Relaxed structures: Be2CdSe3

In Be2CdSe3, a fraction x of the Be atoms was replaced by Mg. Every composition used one cell of 12 atoms with 4 of these sites, and the atoms and the lattice relaxed.

MgBe3Cd2Se6 (P1), relaxed in PBEsol (GPAW):
12
Lattice="3.4176 -5.9088 -0.0275 3.4127 5.906 -0.0436 -2.2945 -0.0079 6.4539" pbc="T T T"
Cd 3.414 -4.891 -0.027
Be 3.404 2.857 -0.018
Se 5.766 -1.243 0.6
Se 2.057 -2.904 0.914
Se 2.4 1.132 0.944
Be 2.254 -2.922 3.172
Be 2.278 1.059 3.183
Cd 2.249 4.853 3.218
Se 1.407 -0.935 3.846
Se 4.442 1.22 3.797
Se 0.988 2.706 4.109
Mg 1.078 -0.987 6.37

MgBe3Cd2Se6 (P1), relaxed in r2SCAN (VASP):
12
Lattice="3.4421 -5.9538 -0.019 3.4349 5.9497 -0.0356 -2.2944 -0.0078 6.4846" pbc="T T T"
Cd 3.443 -4.926 -0.013
Be 3.424 2.877 -0.002
Se 5.801 -1.262 0.613
Se 2.077 -2.909 0.916
Se 2.433 1.125 0.948
Be 2.264 -2.939 3.189
Be 2.303 1.063 3.202
Cd 2.268 4.89 3.249
Se 4.474 1.24 3.826
Se 1.427 -0.942 3.886
Se 0.998 2.718 4.129
Mg 1.118 -0.998 6.413

MgBeCdSe3 (Cc), relaxed in PBEsol (GPAW):
{"group": "Cc", "cell": {"a": 6.949, "b": 12.227, "c": 6.875, "beta": 108.13}, "sites": [["Be", "4a", 0.4989, 0.0761, 0.4966], ["Cd", "4a", 0.4971, 0.4127, 0.4999], ["Mg", "4a", 0.0022, 0.2583, 0.5015], ["Se", "4a", 0.1012, 0.4331, 0.3455], ["Se", "4a", 0.1204, 0.2739, 0.8903], ["Se", "4a", 0.1618, 0.0877, 0.3994]]}

MgBeCdSe3 (Cc), relaxed in r2SCAN (VASP):
{"group": "Cc", "cell": {"a": 6.984, "b": 12.3, "c": 6.903, "beta": 107.8}, "sites": [["Be", "4a", 0.4984, 0.0768, 0.4962], ["Cd", "4a", 0.4967, 0.413, 0.4991], ["Mg", "4a", 0.0021, 0.2584, 0.5026], ["Se", "4a", 0.0992, 0.4323, 0.3463], ["Se", "4a", 0.123, 0.2742, 0.889], ["Se", "4a", 0.1621, 0.0895, 0.4001]]}

Mg3BeCd2Se6 (P1), relaxed in PBEsol (GPAW):
12
Lattice="3.5685 -6.2096 -0.0107 3.5626 6.2062 -0.0101 -2.3458 0.0014 6.7532" pbc="T T T"
Se 5.949 -1.113 0.747
Se 2.385 -3.016 0.819
Se 2.399 1.038 1.11
Mg 2.38 -3.081 3.361
Be 2.37 1.028 3.377
Cd 2.371 5.135 3.371
Se 4.541 1.064 4.077
Se 1.333 -0.829 4.156
Se 1.269 2.845 4.16
Cd 1.249 -5.156 6.716
Mg 1.207 -0.931 6.723
Mg 1.227 3.004 6.727

Mg3BeCd2Se6 (P1), relaxed in r2SCAN (VASP):
12
Lattice="3.5845 -6.2445 0.0007 3.5804 6.2422 0.0003 -2.3363 0.0006 6.7725" pbc="T T T"
Se 2.383 -3.019 0.831
Se 5.972 -1.134 0.757
Se 2.432 1.04 1.113
Mg 2.402 -3.092 3.372
Be 2.392 1.035 3.398
Cd 2.395 5.164 3.396
Se 4.576 1.096 4.097
Se 1.365 -0.843 4.188
Se 1.265 2.852 4.189
Cd 1.277 -5.183 6.752
Mg 1.24 -0.947 6.758
Mg 1.254 3.02 6.759
